Relaxed structures: WPt12

One point defect at a time was put into WPt12: Pt vacancy; H interstitial; C interstitial. The perfect cell has 26 atoms. Its lattice was held, and the atoms relaxed.

A neutral Pt vacancy in WPt12 (Im-3), 26-atom cell, relaxed in r2SCAN:
25
Lattice="0 -7.4368 0 0 0 7.4368 -7.4368 0 0" pbc="T T T"
W -7.432 -7.43 0
Pt -5.14 -6.056 0
Pt -5.172 -1.351 0
Pt -2.247 -1.399 0
Pt -0.041 -5.172 1.355
Pt -2.305 -3.759 1.412
Pt -5.077 -3.722 1.43
Pt 0 -2.291 1.386
Pt -1.407 -7.399 2.196
Pt -6.061 -7.416 2.29
Pt -3.692 -5.989 2.276
Pt -3.712 -1.434 2.322
Pt -6.013 -5.089 3.718
Pt -1.461 -5.14 3.718
W -3.712 -3.735 3.718
Pt -5.996 -2.338 3.718
Pt -1.471 -2.308 3.718
Pt -6.061 -7.416 5.147
Pt -3.712 -1.434 5.114
Pt -1.407 -7.399 5.241
Pt -3.692 -5.989 5.161
Pt -2.305 -3.759 6.025
Pt -5.077 -3.722 6.006
Pt -0.041 -5.172 6.082
Pt 0 -2.291 6.05

A neutral Pt vacancy in WPt12 (Im-3), 26-atom cell, relaxed in PBEsol:
25
Lattice="0 -7.3952 0 0 0 7.3952 -7.3952 0 0" pbc="T T T"
W -0.002 -7.383 0
Pt -5.107 -6.022 0
Pt -2.246 -1.377 0
Pt -5.143 -1.342 0
Pt -0.037 -5.137 1.35
Pt -5.049 -3.7 1.418
Pt -2.299 -3.737 1.398
Pt -0.004 -2.281 1.374
Pt -1.393 -7.363 2.202
Pt -6.028 -7.377 2.28
Pt -3.671 -5.965 2.273
Pt -3.692 -1.424 2.313
Pt -5.978 -5.061 3.698
Pt -1.443 -5.1 3.698
W -3.692 -3.716 3.698
Pt -5.967 -2.326 3.698
Pt -1.451 -2.304 3.698
Pt -6.028 -7.377 5.116
Pt -3.671 -5.965 5.122
Pt -3.692 -1.424 5.082
Pt -1.393 -7.363 5.193
Pt -0.037 -5.137 6.045
Pt -5.049 -3.7 5.977
Pt -2.299 -3.737 5.997
Pt -0.004 -2.281 6.021

A neutral H interstitial in WPt12 (Im-3), 26-atom cell, relaxed in r2SCAN:
{"group": "Pmmm", "cell": {"a": 7.437, "b": 7.437, "c": 7.437}, "sites": [["H", "1f", 0.5, 0.5, 0], ["Pt", "4u", 0, 0.192, 0.3154], ["Pt", "4v", 0.5, 0.3074, 0.1852], ["Pt", "4w", 0.3152, 0, 0.3067], ["Pt", "4x", 0.1822, 0.5, 0.1938], ["Pt", "4y", 0.192, 0.1849, 0], ["Pt", "4z", 0.3068, 0.3149, 0.5], ["W", "1b", 0.5, 0, 0], ["W", "1g", 0, 0.5, 0.5]]}

A neutral H interstitial in WPt12 (Im-3), 26-atom cell, relaxed in PBEsol:
{"group": "Pmmm", "cell": {"a": 7.395, "b": 7.395, "c": 7.395}, "sites": [["H", "1f", 0.5, 0.5, 0], ["Pt", "4u", 0, 0.1917, 0.3155], ["Pt", "4v", 0.5, 0.3071, 0.1856], ["Pt", "4w", 0.3152, 0, 0.3075], ["Pt", "4x", 0.1824, 0.5, 0.1929], ["Pt", "4y", 0.1916, 0.1846, 0], ["Pt", "4z", 0.3072, 0.3153, 0.5], ["W", "1b", 0.5, 0, 0], ["W", "1g", 0, 0.5, 0.5]]}

A neutral C interstitial in WPt12 (Im-3), 26-atom cell, relaxed in r2SCAN:
{"group": "Pmm2", "cell": {"a": 7.437, "b": 7.437, "c": 7.437}, "sites": [["C", "1c", 0.5, 0, 0.9146], ["Pt", "2e", 0.1757, 0, 0.6839], ["Pt", "2e", 0.1867, 0, 0.3066], ["Pt", "2f", 0.315, 0.5, 0.1924], ["Pt", "2f", 0.3151, 0.5, 0.8047], ["Pt", "2g", 0, 0.307, 0.1864], ["Pt", "2g", 0, 0.3078, 0.8159], ["Pt", "2h", 0.5, 0.1837, 0.6799], ["Pt", "2h", 0.5, 0.1965, 0.3181], ["Pt", "4i", 0.1923, 0.3164, 0.5005], ["Pt", "4i", 0.3049, 0.1852, 0.0004], ["W", "1a", 0, 0, 0.0019], ["W", "1d", 0.5, 0.5, 0.5008]]}

A neutral C interstitial in WPt12 (Im-3), 26-atom cell, relaxed in PBEsol:
{"group": "Pmm2", "cell": {"a": 7.395, "b": 7.395, "c": 7.395}, "sites": [["C", "1c", 0.5, 0, 0.9136], ["Pt", "2e", 0.1764, 0, 0.6844], ["Pt", "2e", 0.186, 0, 0.3072], ["Pt", "2f", 0.3151, 0.5, 0.8053], ["Pt", "2f", 0.3153, 0.5, 0.1921], ["Pt", "2g", 0, 0.3077, 0.1864], ["Pt", "2g", 0, 0.3082, 0.8157], ["Pt", "2h", 0.5, 0.1841, 0.6799], ["Pt", "2h", 0.5, 0.1953, 0.3177], ["Pt", "4i", 0.192, 0.3164, 0.5004], ["Pt", "4i", 0.3051, 0.1856, 0.0005], ["W", "1a", 0, 0, 0.0016], ["W", "1d", 0.5, 0.5, 0.5005]]}
